Trigonal K2PtH3Br3 from first principles

This crystal was derived from K2PtBr6 (Fm-3m) by making a 2 + 2 superlattice of Br and Cl (111) planes, then replacing Cl by H.

Method
Our DFT code relaxed the cell in r2SCAN, with our DFT code's soft PAW datasets, plane waves to 500 eV, Gaussian smearing of 0.02 eV. That geometry also served for the hybrid HSE06@PBE (GPAW). A copy was also relaxed with PBEsol (our DFT code) and the machine-learned potential PET-OMat-S.

Computing times, on virtual CPUs of a shared Intel Xeon (Granite Rapids) server
Method | k-points | One run
r2SCAN (our DFT code) | 4×4×4 | 1.9 min on 2 CPUs
r2SCAN (VASP) | 4×4×4 | not given
PBEsol (our DFT code) | 4×4×4 | 94 s on 1 CPU
r2SCAN+SOC (our DFT code) | 4×4×4 | 4.7 min on 4 CPUs
HSE06@PBE (GPAW) | 2×2×2 | not given
PET-OMat-S | n/a | under 1 s on 1 CPU
One run is the wall time to compute the 18-atom cell from scratch, at fixed geometry with those k-points, plus any analysis of its bands, orbitals and charges, which differs between methods.

A machine-learned potential finds that this structure, once disturbed, distorts and gains at least 28 meV per atom. Spin-orbit coupling is left out of the properties listed below, though the crystal holds Pt. The formation energy's elemental references include the Br2 molecule.

Structure
Trigonal, R-3m (No. 166, hexagonal axes), with a = 7.617 Å, c = 31.982 Å
K 6c (0, 0, 0.1209), 6c (0, 0, 0.3595)
H 18h (0.0945, 0.1890, 0.2019)
Br 18h (0.3490, 0.1745, 0.0547)
Pt 6c (0, 0, 0.2308)

Properties
Band gap (eV): r2SCAN gives 3.44, HSE06@PBE gives 4.13, PBEsol gives 2.98
Formation energy (eV/atom): r2SCAN gives −0.973, PBEsol gives −0.878, PET-OMat-S gives −0.892
Volume per atom (Å³): r2SCAN gives 29.76, PBEsol gives 28.60, PET-OMat-S gives 32.31
Harmonic-mean electron mass (m_e): r2SCAN gives 0.771, PBEsol gives 0.716

In r2SCAN the gap is direct; the valence edge is mainly Br p.

Stability
At 0 K, PET-OMat-S finds it unstable, with imaginary vibration at the zone centre (down to 34i cm⁻¹).